Orthorhombic PbHf3Se8 from first principles

This crystal was derived from PbSn3O8 (Cmmm; itself made from SnO2 by substitution) by replacing O by Se, then replacing Sn by Hf.

How was it computed?
The geometry is from PBEsol (VASP, 500 eV cutoff) under symmetry constraints. Values from the machine-learned potential PET-OMat-S follow a separate relaxation.

Computing times, on virtual CPUs of a shared server
Method | k-points | One run
PBEsol (VASP) | 5×5×4 | 4.2 min on 2 CPUs
r2SCAN (VASP) | 5×5×4 | 4.7 min on 6 CPUs
PET-OMat-S | n/a | under 1 s on 1 CPU
One run is the wall time to compute the 12-atom cell from scratch, at fixed geometry with those k-points, plus any analysis of its bands, orbitals and charges, which differs between methods.

A machine-learned potential finds that this structure, once disturbed, distorts and gains at least 19 meV per atom. The density of states is a broadened average over interpolated bands, and can be 20% or more from the value at the Fermi level itself.

Where are the atoms?
Orthorhombic, Cmmm (No. 65), with a = 8.988 Å, b = 9.090 Å, c = 7.860 Å
Se 4i (0, 0.185, 0), 8o (0.292, 0, 0.276), 4j (0, 0.200, 1/2)
Hf 4k (0, 0, 0.250), 2c (0, 1/2, 1/2)
Pb 2b (0, 1/2, 0)

What is known of its stability?
At 0 K, local-orbital PBEsol in the program CP2K finds a vibration that is very soft or unstable.

What does the calculation predict?
Property | PBEsol | PET-OMat-S
Formation energy (eV/atom) | −0.866 | −0.884
Volume per atom (Å³) | 26.76 | 27.96
Density of states within 0.4 eV of E_F (states/eV per atom) | 0.43 | n/a
Highest phonon at Γ (cm⁻¹) | n/a | 227

It has no band gap in PBEsol, and the states at the Fermi level are mainly Se p.